Relaxed structures: Cu2GaMnSe4

The Mn and Cu atoms of Cu2GaMnSe4 were arranged in different patterns on the sites that they share. All patterns used one cell of 16 atoms with 6 of these sites, and the atoms and the lattice relaxed.

Cu2GaMnSe4 (Fmm2), spin-polarized, relaxed in PBEsol (VASP):
{"group": "Fmm2", "cell": {"a": 7.879, "b": 7.88, "c": 11.002}, "sites": [["Cu", "8b", 0.25, 0.25, 0.2501], ["Ga", "4a", 0, 0, 0.5001], ["Mn", "4a", 0, 0, 0.9999], ["Se", "8c", 0, 0.2498, 0.6296], ["Se", "8d", 0.2497, 0, 0.3703]]}

Cu2GaMnSe4 (C2), spin-polarized, relaxed in PBEsol (VASP):
{"group": "C2", "cell": {"a": 7.807, "b": 11.184, "c": 5.522, "beta": 134.95}, "sites": [["Cu", "2a", 0, 0.9999, 0], ["Cu", "2b", 0, 0.7499, 0.5], ["Ga", "2a", 0, 0.4999, 0], ["Mn", "2b", 0, 0.2498, 0.5], ["Se", "4c", 0.2419, 0.875, 0.4918], ["Se", "4c", 0.2499, 0.6252, 0.9918]]}

Cu2GaMnSe4 (Ama2), spin-polarized, not the ground state, relaxed in PBEsol (VASP):
{"group": "Ama2", "cell": {"a": 7.824, "b": 7.805, "c": 11.237}, "sites": [["Cu", "4a", 0, 0, 0.503], ["Cu", "4b", 0.25, 0.2426, 0.7515], ["Ga", "4b", 0.25, 0.26, 0.2492], ["Mn", "4a", 0, 0, 0.9966], ["Se", "4b", 0.25, 0.0059, 0.6209], ["Se", "4b", 0.25, 0.4957, 0.63], ["Se", "8c", 0.0033, 0.2567, 0.8744]]}

Cu2GaMnSe4 (Aem2), spin-polarized, not the ground state, relaxed in PBEsol (VASP):
{"group": "Aem2", "cell": {"a": 7.809, "b": 7.82, "c": 11.223}, "sites": [["Cu", "4a", 0, 0, 0.4962], ["Cu", "4c", 0.2481, 0.25, 0.7487], ["Ga", "4c", 0.2381, 0.25, 0.251], ["Mn", "4b", 0.5, 0, 0.0048], ["Se", "4c", 0.0089, 0.25, 0.878], ["Se", "4c", 0.4986, 0.25, 0.8711], ["Se", "8d", 0.2426, 0.0033, 0.6251]]}
